Relaxed structures: Ru2Ir3Co

A uniaxial stress strained Ru2Ir3Co along [100]. Positive strain is tensile. Indices refer to the conventional cell of the ordered crystal (Amm2). The atoms and the rest of the lattice relaxed, so that the only stress is the imposed one.

Ru2Ir3Co (Amm2), -2% uniaxial strain along [100], spin-polarized, relaxed in PBEsol (VASP):
{"group": "Amm2", "cell": {"a": 4.173, "b": 2.709, "c": 13.96}, "sites": [["Co", "2b", 0.5, 0, 0.5544], ["Ir", "2a", 0, 0, 0.4501], ["Ir", "2a", 0, 0, 0.7768], ["Ir", "2b", 0.5, 0, 0.2188], ["Ru", "2a", 0, 0, 0.1078], ["Ru", "2b", 0.5, 0, 0.8921]]}

Ru2Ir3Co (Amm2), -1% uniaxial strain along [100], spin-polarized, relaxed in PBEsol (VASP):
{"group": "Amm2", "cell": {"a": 4.216, "b": 2.701, "c": 13.918}, "sites": [["Co", "2b", 0.5, 0, 0.5543], ["Ir", "2a", 0, 0, 0.4499], ["Ir", "2a", 0, 0, 0.7768], ["Ir", "2b", 0.5, 0, 0.2189], ["Ru", "2a", 0, 0, 0.1081], ["Ru", "2b", 0.5, 0, 0.8921]]}

Ru2Ir3Co (Amm2), +1% uniaxial strain along [100], spin-polarized, relaxed in PBEsol (VASP):
{"group": "Amm2", "cell": {"a": 4.301, "b": 2.688, "c": 13.844}, "sites": [["Co", "2b", 0.5, 0, 0.554], ["Ir", "2a", 0, 0, 0.4495], ["Ir", "2a", 0, 0, 0.7767], ["Ir", "2b", 0.5, 0, 0.2192], ["Ru", "2a", 0, 0, 0.1086], ["Ru", "2b", 0.5, 0, 0.8921]]}

Ru2Ir3Co (Amm2), +2% uniaxial strain along [100], spin-polarized, relaxed in PBEsol (VASP):
{"group": "Amm2", "cell": {"a": 4.343, "b": 2.682, "c": 13.811}, "sites": [["Co", "2b", 0.5, 0, 0.5539], ["Ir", "2a", 0, 0, 0.4493], ["Ir", "2a", 0, 0, 0.7766], ["Ir", "2b", 0.5, 0, 0.2192], ["Ru", "2a", 0, 0, 0.1088], ["Ru", "2b", 0.5, 0, 0.8922]]}

Ru2Ir3Co (Amm2), +2% uniaxial strain along [100], other dimensions held, spin-polarized, relaxed in PBEsol (VASP):
{"group": "Amm2", "cell": {"a": 4.343, "b": 2.694, "c": 13.879}, "sites": [["Co", "2b", 0.5, 0, 0.5539], ["Ir", "2a", 0, 0, 0.4494], ["Ir", "2a", 0, 0, 0.7765], ["Ir", "2b", 0.5, 0, 0.2194], ["Ru", "2a", 0, 0, 0.1088], ["Ru", "2b", 0.5, 0, 0.8921]]}
